Computed properties of Zr2PtS6 (P-31m)

This crystal was derived from ZrS2 (P-3m1) by replacing 33.3% of the Zr by Pt in an ordered pattern.

How was it computed?
The geometry is from r2SCAN+D3(BJ) (VASP, 450 eV cutoff) under symmetry constraints. Values from the hybrid HSE06+D3(BJ) (VASP) and rev-vdW-DF2 (VASP) follow a separate relaxation.

Computing times, on virtual CPUs of a shared Intel Xeon server
Method | k-points | One run
r2SCAN+D3(BJ) (VASP) | 5×5×5 | not given
r2SCAN+D3(BJ) (GPAW) | 5×5×5 | 5.7 min on 4 CPUs
rev-vdW-DF2 (VASP) | 5×5×5 | not given
r2SCAN (Quantum ESPRESSO) | 5×5×5 | not given
HSE06+D3(BJ) (VASP) | 3×3×3 | not given
sX-LDA (VASP) | 3×3×3 | not given
One run is the wall time to compute the 9-atom cell from scratch, at fixed geometry with those k-points, plus any analysis of its bands, orbitals and charges, which differs between methods. Semilocal runs correct the energies, forces and stresses of HSE06+D3(BJ) (VASP) and sX-LDA (VASP) for a coarse k-mesh, and a single run's time leaves them out.

Spin-orbit coupling is left out of the properties listed below, though the crystal holds Pt. The formation energy's elemental references include the S8 molecule. HSE06+D3(BJ) (VASP): In tests on layered crystals, this functional made a layer's own lattice about 1% too small, and put the layers about 3% too close. The HSE06+D3(BJ) k-mesh is coarse, which can put its gap about 0.05 eV off.

Where are the atoms?
The crystal is trigonal (P-31m). Its primitive cell in fractional coordinates:
a, b, c = 5.962, 6.171, 6.171 Å; α, β, γ = 120°, 90°, 90°
S 0.242 0.3165 0
S 0.242 0.6835 0.6835
S 0.242 0 0.3165
S 0.758 0 0.6835
S 0.758 0.3165 0.3165
S 0.758 0.6835 0
Pt 0 0 0
Zr 0 0.3333 0.6667
Zr 0 0.6667 0.3333

What is known of its stability?
At 0 K, rev-vdW-DF2 finds no imaginary vibration at the zone centre, though the machine-learned potential PET-OMat-S+D3(BJ) finds a vibration that is very soft or unstable.

What does the calculation predict?
Method | Band gap (eV) | Formation energy (eV/atom) | Volume per atom (Å³) | Bulk modulus (GPa)
r2SCAN+D3(BJ) | 1.47 | −1.317 | 21.85 | 35
HSE06+D3(BJ) | 1.90 | −1.303 | 20.49 | n/a
rev-vdW-DF2 | 1.13 | −1.211 | 21.64 | 33

In r2SCAN+D3(BJ) the gap is indirect; the valence edge is mainly S p; the conduction edge is mainly Zr d, Pt d and S p. The tight-binding model GFN1-xTB has no result, as it relaxes the crystal to another structure.